Tetragonal YLuB4C4 from first principles

This crystal was built from YB2C2 (P4/mbm) by replacing 50% of the Y by Lu in an ordered pattern.

We optimised the atoms and lattice with plane-wave r2SCAN in our DFT code, keeping the symmetry. For comparison we relaxed it with PBEsol (our DFT code) and the machine-learned potential PET-MAD-S 1.6.

Computing times, on virtual CPUs of a shared Intel Xeon (Granite Rapids) server
Method | k-points | One run
r2SCAN (our DFT code) | 6×6×9 | 59 s on 1 CPU
r2SCAN (VASP) | 6×6×9 | not given
PBEsol (our DFT code) | 6×6×9 | 36 s on 1 CPU
TPSS (VASP) | 6×6×9 | not given
PET-MAD-S 1.6 | n/a | under 1 s on 1 CPU
One run is the wall time to compute the 10-atom cell from scratch, at fixed geometry with those k-points, plus any analysis of its bands, orbitals and charges, which differs between methods.

The formation energy's elemental references include diamond-cubic C. The density of states is a broadened average over interpolated bands, and can be 20% or more from the value at the Fermi level itself.

data_YLuB4C4
_symmetry_space_group_name_H-M 'P4/m'
_symmetry_Int_Tables_number 83
_cell_length_a 5.318
_cell_length_b 5.318
_cell_length_c 3.519
_cell_angle_alpha 90
_cell_angle_beta 90
_cell_angle_gamma 90
loop_
_atom_site_label
_atom_site_fract_x
_atom_site_fract_y
_atom_site_fract_z
B1 0.3646 0.1371 0.5
C1 0.1631 0.3384 0.5
Lu1 0.5 0.5 0
Y1 0 0 0

Property | Method and value
Formation energy (eV/atom) | r2SCAN gives −0.556, PBEsol gives −0.469, PET-MAD-S 1.6 gives −0.563
Volume per atom (Å³) | r2SCAN gives 9.95, PBEsol gives 9.72, PET-MAD-S 1.6 gives 10.03
Bulk modulus (GPa) | r2SCAN gives 188, PBEsol gives 190, PET-MAD-S 1.6 gives 162
Density of states within 0.4 eV of E_F (states/eV per atom) | r2SCAN gives 0.16, PBEsol gives 0.16
Shear modulus (GPa) | r2SCAN gives 130, PBEsol gives 132, PET-MAD-S 1.6 gives 102
Debye temperature from elasticity (K) | r2SCAN gives 717, PBEsol gives 720, PET-MAD-S 1.6 gives 637

It has no band gap in r2SCAN, and the states at the Fermi level are mainly Y d, Lu d and B p.

At 0 K, PBEsol finds no imaginary vibration at the zone centre.